Relaxed structures: Cd2SSe

Superlattices of Cd2SSe and Cd2TeSe were built with (0001) interfaces. Each has n planes of S and then n of Te, and n was varied. Each stands free: its atoms and lattice relaxed, so the two kinds of layer share one in-plane lattice. The two pure crystals are given unstrained, in the same structure.

Cd4TeSSe2 (P3m1), 2 + 2 superlattice, relaxed in PBEsol (VASP):
{"group": "P3m1", "cell": {"a": 4.331, "c": 28.336}, "sites": [["Cd", "1a", 0, 0, 0.2496], ["Cd", "1a", 0, 0, 0.5123], ["Cd", "1a", 0, 0, 0.7493], ["Cd", "1a", 0, 0, 0.9862], ["Cd", "1b", "1/3", "2/3", 0.1264], ["Cd", "1b", "1/3", "2/3", 0.3892], ["Cd", "1b", "1/3", "2/3", 0.6257], ["Cd", "1b", "1/3", "2/3", 0.8625], ["S", "1a", 0, 0, 0.6016], ["S", "1a", 0, 0, 0.8388], ["Se", "1b", "1/3", "2/3", 0.219], ["Se", "1b", "1/3", "2/3", 0.4818], ["Se", "1b", "1/3", "2/3", 0.7191], ["Se", "1b", "1/3", "2/3", 0.9562], ["Te", "1a", 0, 0, 0.0856], ["Te", "1a", 0, 0, 0.3486]]}
